Computed properties of PbCd3Zn2Se6 (Cm)

The starting structure is that of CdSe (P6_3mc), with 1/3 of the Cd replaced by Zn and 1/6 of the Cd replaced by Pb in one ordered arrangement.

Method
r2SCAN: meta-GGA DFT (our DFT code), gave the structure
G0W0@r2SCAN: many-body GW (VASP), at the r2SCAN geometry
PBEsol: plane-wave DFT (our DFT code), relaxed for itself

Computing times, on virtual CPUs of a shared AMD EPYC server
Method | k-points | One run
r2SCAN (our DFT code) | 6×6×3 | 2.1 min on 2 CPUs
PBEsol (our DFT code) | 6×6×3 | 2.4 min on 1 CPU
r2SCAN+SOC (our DFT code) | 6×6×3 | 2.7 min on 4 CPUs
HSE06 (our DFT code) | 4×4×2 | 2.5 min on 2 CPUs
HISS (our DFT code) | 4×4×2 | 2.4 min on 2 CPUs
G0W0@r2SCAN (VASP) | 3×3×1 | not given
evGW0@r2SCAN (VASP) | 2×2×1 | not given
One run is the wall time to compute the 12-atom cell from scratch, at fixed geometry with those k-points, plus any analysis of its bands, orbitals and charges, which differs between methods. Semilocal runs correct the energies, forces and stresses of HSE06 (our DFT code) and HISS (our DFT code) for a coarse k-mesh, and a single run's time leaves them out.

The G0W0@r2SCAN k-mesh misses a band edge, which was reached by a step of 0.09 eV along the r2SCAN bands. Spin-orbit coupling is left out of the properties listed below, though the crystal holds Pb.

Structure
The crystal is monoclinic (Cm). Its primitive cell in fractional coordinates:
a, b, c = 4.229, 7.988, 10.704 Å; α, β, γ = 110.14°, 90°, 105.35°
Zn 0.618 0.2359 0.6987
Zn 0.2029 0.4058 0.4524
Se 0.4262 0.8525 0.9418
Se 0.6883 0.3765 0.94
Se 0.0439 0.0878 0.29
Se 0.3056 0.6112 0.3082
Se 0.7342 0.4684 0.5866
Se 0.0235 0.047 0.6526
Cd 0.2891 0.5783 0.0371
Cd 0.9047 0.8093 0.7841
Cd 0.9135 0.8271 0.4009
Pb 0.6018 0.2035 0.1559

Properties
Property | Method and value
Band gap (eV) | r2SCAN gives 1.55, G0W0@r2SCAN gives 2.23, PBEsol gives 1.11
Formation energy (eV/atom) | r2SCAN gives −0.710, PBEsol gives −0.529
Volume per atom (Å³) | r2SCAN gives 27.14, PBEsol gives 26.34
Mean static permittivity | r2SCAN gives 12.2, PBEsol gives 13.6
Bulk modulus (GPa) | PBEsol gives 44

In r2SCAN the gap is indirect; the valence edge is mainly Se p. The self-consistent evGW0@r2SCAN in the program VASP gives a band gap of 2.13 eV.

Stability
At 0 K, r2SCAN finds no imaginary vibration at the zone centre.